Crystal record: Sn3Cd3S2Te4 (Pm)

This crystal was modelled from Sn3Ge3S2Te4 (Pm; itself made from GeTe by substitution) by replacing Ge by Cd.

Method
The geometry is from PBEsol (VASP, 500 eV cutoff) under symmetry constraints. Single-point runs followed with r2SCAN (GPAW). Values from the machine-learned potential MACE-MPA-0 follow a separate relaxation.

Computing times, on virtual CPUs of a shared AMD EPYC server
Method | k-points | One run
PBEsol (VASP) | 4×8×3 | not given
r2SCAN (GPAW) | 4×8×3 | 14 min on 8 CPUs
HSE06 (VASP) | 3×4×2 | not given
MACE-MPA-0 | n/a | under 1 s on 1 CPU
One run is the wall time to compute the 12-atom cell from scratch, at fixed geometry with those k-points, plus any analysis of its bands, orbitals and charges, which differs between methods.

A machine-learned potential finds that this structure, once disturbed, distorts and gains at least 7 meV per atom. The formation energy's elemental references include the S8 molecule. The density of states is a broadened average over interpolated bands, and can be 20% or more from the value at the Fermi level itself.

Structure
The crystal is monoclinic (Pm). Its primitive cell in extended XYZ format, in Å:
12
Lattice="7.3885 0 0.0377 0 4.216 0 -0.4073 0 10.4674" pbc="T T T"
S 2.282 0 2.058
S 3.425 2.108 5.319
Cd 3.655 2.108 10.176
Cd 1.403 2.108 3.381
Cd 5.843 2.108 6.634
Sn 0.287 0 0.165
Sn 4.544 0 3.552
Sn 2.397 0 6.828
Te -0.115 0 5.121
Te 4.98 0 8.573
Te 5.893 2.108 1.857
Te 1.162 2.108 8.896

Stability
At 0 K, MACE-MPA-0 finds it unstable, with imaginary vibration at the zone centre (down to 42i cm⁻¹).

Properties
Formation energy (eV/atom): PBEsol gives −0.321, MACE-MPA-0 gives −0.356
Volume per atom (Å³): PBEsol gives 27.18, MACE-MPA-0 gives 30.45
Density of states within 0.4 eV of E_F (states/eV per atom): PBEsol gives 0.19, r2SCAN gives 0.14

It has no band gap in PBEsol.